Relaxed structures: GeBi2Sb2Te7

Biaxial strain was applied to GeBi2Sb2Te7 in the (0001) plane. Positive strain is tensile. Indices refer to the conventional cell of the ordered crystal (P-3m1). The atoms and the rest of the lattice relaxed, so that the only stress is the imposed one.

GeBi2Sb2Te7 (P-3m1), relaxed in rev-vdW-DF2 (Quantum ESPRESSO):
{"group": "P-3m1", "cell": {"a": 4.348, "c": 23.783}, "sites": [["Bi", "2d", "1/3", "2/3", 0.3423], ["Ge", "1b", 0, 0, 0.5], ["Sb", "2d", "1/3", "2/3", 0.0826], ["Te", "1a", 0, 0, 0], ["Te", "2c", 0, 0, 0.2676], ["Te", "2d", "1/3", "2/3", 0.5698], ["Te", "2d", "1/3", "2/3", 0.8456]]}

GeBi2Sb2Te7 (P-3m1), -1% biaxial strain in the (0001) plane, relaxed in rev-vdW-DF2 (Quantum ESPRESSO):
{"group": "P-3m1", "cell": {"a": 4.304, "c": 24.046}, "sites": [["Bi", "2d", "1/3", "2/3", 0.3426], ["Ge", "1b", 0, 0, 0.5], ["Sb", "2d", "1/3", "2/3", 0.0825], ["Te", "1a", 0, 0, 0], ["Te", "2c", 0, 0, 0.2681], ["Te", "2d", "1/3", "2/3", 0.5696], ["Te", "2d", "1/3", "2/3", 0.8458]]}

GeBi2Sb2Te7 (P-3m1), -0.5% biaxial strain in the (0001) plane, relaxed in rev-vdW-DF2 (Quantum ESPRESSO):
{"group": "P-3m1", "cell": {"a": 4.326, "c": 23.906}, "sites": [["Bi", "2d", "1/3", "2/3", 0.3424], ["Ge", "1b", 0, 0, 0.5], ["Sb", "2d", "1/3", "2/3", 0.0825], ["Te", "1a", 0, 0, 0], ["Te", "2c", 0, 0, 0.2678], ["Te", "2d", "1/3", "2/3", 0.5697], ["Te", "2d", "1/3", "2/3", 0.8457]]}

GeBi2Sb2Te7 (P-3m1), +0.5% biaxial strain in the (0001) plane, relaxed in rev-vdW-DF2 (Quantum ESPRESSO):
{"group": "P-3m1", "cell": {"a": 4.369, "c": 23.635}, "sites": [["Bi", "2d", "1/3", "2/3", 0.342], ["Ge", "1b", 0, 0, 0.5], ["Sb", "2d", "1/3", "2/3", 0.0827], ["Te", "1a", 0, 0, 0], ["Te", "2c", 0, 0, 0.2672], ["Te", "2d", "1/3", "2/3", 0.57], ["Te", "2d", "1/3", "2/3", 0.8454]]}

GeBi2Sb2Te7 (P-3m1), +1% biaxial strain in the (0001) plane, relaxed in rev-vdW-DF2 (Quantum ESPRESSO):
{"group": "P-3m1", "cell": {"a": 4.391, "c": 23.516}, "sites": [["Bi", "2d", "1/3", "2/3", 0.3418], ["Ge", "1b", 0, 0, 0.5], ["Sb", "2d", "1/3", "2/3", 0.0828], ["Te", "1a", 0, 0, 0], ["Te", "2c", 0, 0, 0.2671], ["Te", "2d", "1/3", "2/3", 0.5701], ["Te", "2d", "1/3", "2/3", 0.8454]]}

GeBi2Sb2Te7 (P-3m1), +1% biaxial strain in the (0001) plane, other dimensions held, relaxed in rev-vdW-DF2 (Quantum ESPRESSO):
{"group": "P-3m1", "cell": {"a": 4.391, "c": 23.777}, "sites": [["Bi", "2d", "1/3", "2/3", 0.3426], ["Ge", "1b", 0, 0, 0.5], ["Sb", "2d", "1/3", "2/3", 0.0823], ["Te", "1a", 0, 0, 0], ["Te", "2c", 0, 0, 0.2687], ["Te", "2d", "1/3", "2/3", 0.5697], ["Te", "2d", "1/3", "2/3", 0.8464]]}
